Relaxed structures: HfTiSSe3

Shear strain was applied to HfTiSSe3 between [010] and [100]. The strain is the decrease of the right angle between them, in hundredths of a radian. Indices refer to the conventional cell of the ordered crystal (Pm). Only the atoms relaxed in the strained cells.

HfTiSSe3 (Pm), relaxed in r2SCAN+D3(BJ) (VASP):
{"group": "Pm", "cell": {"a": 6.045, "b": 3.617, "c": 6.258, "beta": 90.06}, "sites": [["Hf", "1a", 0.9939, 0, 0.996], ["S", "1a", 0.7721, 0, 0.6572], ["Se", "1a", 0.2475, 0, 0.3421], ["Se", "1b", 0.2576, 0.5, 0.8255], ["Se", "1b", 0.7365, 0.5, 0.1765], ["Ti", "1b", 0.9923, 0.5, 0.5028]]}

HfTiSSe3 (Pm), relaxed in rev-vdW-DF2 (VASP):
{"group": "Pm", "cell": {"a": 6.027, "b": 3.598, "c": 6.231, "beta": 90.07}, "sites": [["Hf", "1a", 0.9942, 0, 0.9961], ["S", "1a", 0.7677, 0, 0.6567], ["Se", "1a", 0.2529, 0, 0.3426], ["Se", "1b", 0.264, 0.5, 0.8248], ["Se", "1b", 0.7303, 0.5, 0.1768], ["Ti", "1b", 0.9909, 0.5, 0.503]]}

HfTiSSe3 (Pm), +1.5% shear strain between [010] and [100], relaxed in r2SCAN+D3(BJ) (VASP):
6
Lattice="0.0454 6.0442 -0.0003 -3.6167 -0.0271 0 0.0001 0.0075 6.2584" pbc="T T T"
Hf 0.045 6.008 0.025
Se -1.819 1.545 1.092
S -3.561 4.642 2.145
Ti -1.764 5.988 3.111
Se -0.007 1.501 4.117
Se -1.753 4.444 5.154

HfTiSSe3 (Pm), +1.5% shear strain between [010] and [100], relaxed in rev-vdW-DF2 (VASP):
6
Lattice="0.0452 6.0268 0.0001 -3.5981 -0.027 0 0.0001 0.0079 6.2305" pbc="T T T"
Hf 0.045 5.992 0.024
Se -1.811 1.579 1.092
S -3.543 4.603 2.139
Ti -1.753 5.962 3.097
Se -0.008 1.529 4.096
Se -1.744 4.395 5.129

HfTiSSe3 (Pm), +3% shear strain between [010] and [100], relaxed in r2SCAN+D3(BJ) (VASP):
6
Lattice="0.0909 6.0442 -0.0003 -3.6167 -0.0541 0 0.0001 0.0075 6.2584" pbc="T T T"
Hf 0.09 6.008 0.024
Se -1.831 1.531 1.093
S -3.506 4.616 2.146
Ti -1.717 5.975 3.11
Se -0.016 1.5 4.118
Se -1.698 4.431 5.154

HfTiSSe3 (Pm), +3% shear strain between [010] and [100], relaxed in rev-vdW-DF2 (VASP):
6
Lattice="0.0904 6.0268 0.0001 -3.5981 -0.054 0 0.0001 0.0079 6.2305" pbc="T T T"
Hf 0.089 5.993 0.025
Se -1.822 1.565 1.091
S -3.488 4.576 2.139
Ti -1.707 5.948 3.098
Se -0.016 1.528 4.095
Se -1.689 4.382 5.129

HfTiSSe3 (Pm), +4.5% shear strain between [010] and [100], relaxed in r2SCAN+D3(BJ) (VASP):
6
Lattice="0.1363 6.0442 -0.0003 -3.6167 -0.0812 0 0.0002 0.0075 6.2584" pbc="T T T"
Hf 0.135 6.008 0.024
Se -1.842 1.517 1.092
S -3.451 4.589 2.146
Ti -1.672 5.961 3.11
Se -0.024 1.499 4.117
Se -1.642 4.419 5.155

HfTiSSe3 (Pm), +4.5% shear strain between [010] and [100], relaxed in rev-vdW-DF2 (VASP):
6
Lattice="0.1356 6.0268 0.0001 -3.5981 -0.081 0 0.0002 0.0079 6.2305" pbc="T T T"
Hf 0.134 5.993 0.025
Se -1.834 1.551 1.091
S -3.434 4.549 2.139
Ti -1.659 5.935 3.098
Se -0.025 1.527 4.094
Se -1.634 4.37 5.13
